Relaxed structures: CdSnBi2

One point defect at a time was put into CdSnBi2: Cd vacancy; Sn-on-Cd antisite; Sn vacancy. The perfect cell has 32 atoms. Its lattice was held, and the atoms relaxed.

A neutral Cd vacancy in CdSnBi2 (I-42d), 32-atom cell, relaxed in r2SCAN:
{"group": "I-4", "cell": {"a": 9.561, "c": 26.78}, "sites": [["Bi", "8g", 0.0034, 0.7486, 0.0638], ["Bi", "8g", 0.0061, 0.2498, 0.3132], ["Bi", "8g", 0.0068, 0.2552, 0.8159], ["Bi", "8g", 0.0121, 0.2195, 0.5492], ["Cd", "2a", 0, 0, 0], ["Cd", "2c", 0, 0.5, 0.25], ["Cd", "2d", 0, 0.5, 0.75], ["Cd", "8g", 0.2254, 0.7538, 0.6173], ["Sn", "4e", 0, 0, 0.2474], ["Sn", "4f", 0, 0.5, 0.5021], ["Sn", "8g", 0.2423, 0.2482, 0.6235]]}

A neutral Cd vacancy in CdSnBi2 (I-42d), 32-atom cell, relaxed in PBEsol:
{"group": "I-4", "cell": {"a": 9.497, "c": 26.587}, "sites": [["Bi", "8g", 0.0048, 0.7496, 0.0643], ["Bi", "8g", 0.008, 0.2501, 0.3131], ["Bi", "8g", 0.008, 0.2574, 0.8169], ["Bi", "8g", 0.012, 0.2134, 0.5466], ["Cd", "2a", 0, 0, 0], ["Cd", "2c", 0, 0.5, 0.25], ["Cd", "2d", 0, 0.5, 0.75], ["Cd", "8g", 0.2221, 0.7551, 0.6164], ["Sn", "4e", 0, 0, 0.2465], ["Sn", "4f", 0, 0.5, 0.5016], ["Sn", "8g", 0.2404, 0.2467, 0.6229]]}

A neutral Sn-on-Cd antisite in CdSnBi2 (I-42d), 32-atom cell, relaxed in r2SCAN:
{"group": "I-4", "cell": {"a": 9.561, "c": 26.78}, "sites": [["Bi", "8g", 0.0006, 0.2557, 0.8139], ["Bi", "8g", 0.0014, 0.7502, 0.3103], ["Bi", "8g", 0.0026, 0.7544, 0.063], ["Bi", "8g", 0.007, 0.7456, 0.564], ["Cd", "2a", 0, 0, 0], ["Cd", "2c", 0, 0.5, 0.25], ["Cd", "2d", 0, 0.5, 0.75], ["Cd", "8g", 0.2431, 0.7441, 0.128], ["Sn", "2b", 0, 0, 0.5], ["Sn", "4e", 0, 0, 0.2471], ["Sn", "4f", 0, 0.5, 0.0029], ["Sn", "8g", 0.2472, 0.7491, 0.3753]]}

A neutral Sn-on-Cd antisite in CdSnBi2 (I-42d), 32-atom cell, relaxed in PBEsol:
{"group": "I-4", "cell": {"a": 9.497, "c": 26.587}, "sites": [["Bi", "8g", 0.0011, 0.2573, 0.8141], ["Bi", "8g", 0.0029, 0.7498, 0.31], ["Bi", "8g", 0.005, 0.7556, 0.0631], ["Bi", "8g", 0.0093, 0.7455, 0.5643], ["Cd", "2a", 0, 0, 0], ["Cd", "2c", 0, 0.5, 0.25], ["Cd", "2d", 0, 0.5, 0.75], ["Cd", "8g", 0.2426, 0.2569, 0.3711], ["Sn", "2b", 0, 0, 0.5], ["Sn", "4e", 0, 0, 0.2464], ["Sn", "4f", 0, 0.5, 0.0031], ["Sn", "8g", 0.2477, 0.749, 0.3759]]}

A neutral Sn vacancy in CdSnBi2 (I-42d), 32-atom cell, relaxed in r2SCAN:
{"group": "I-4", "cell": {"a": 9.561, "c": 26.78}, "sites": [["Bi", "8g", 0.0037, 0.2576, 0.0614], ["Bi", "8g", 0.0043, 0.7533, 0.8141], ["Bi", "8g", 0.0071, 0.7497, 0.3154], ["Bi", "8g", 0.0097, 0.795, 0.5505], ["Cd", "4e", 0, 0, 0.2521], ["Cd", "4f", 0, 0.5, 0.5115], ["Cd", "8g", 0.225, 0.2569, 0.617], ["Sn", "2a", 0, 0, 0], ["Sn", "2c", 0, 0.5, 0.25], ["Sn", "2d", 0, 0.5, 0.75], ["Sn", "8g", 0.2417, 0.7506, 0.6219]]}

A neutral Sn vacancy in CdSnBi2 (I-42d), 32-atom cell, relaxed in PBEsol:
{"group": "I-4", "cell": {"a": 9.497, "c": 26.587}, "sites": [["Bi", "8g", 0.0045, 0.7538, 0.8149], ["Bi", "8g", 0.0047, 0.2598, 0.0613], ["Bi", "8g", 0.008, 0.8005, 0.5477], ["Bi", "8g", 0.0093, 0.7511, 0.3157], ["Cd", "4e", 0, 0, 0.2517], ["Cd", "4f", 0, 0.5, 0.5121], ["Cd", "8g", 0.223, 0.2573, 0.6161], ["Sn", "2a", 0, 0, 0], ["Sn", "2c", 0, 0.5, 0.25], ["Sn", "2d", 0, 0.5, 0.75], ["Sn", "8g", 0.2392, 0.7522, 0.6209]]}
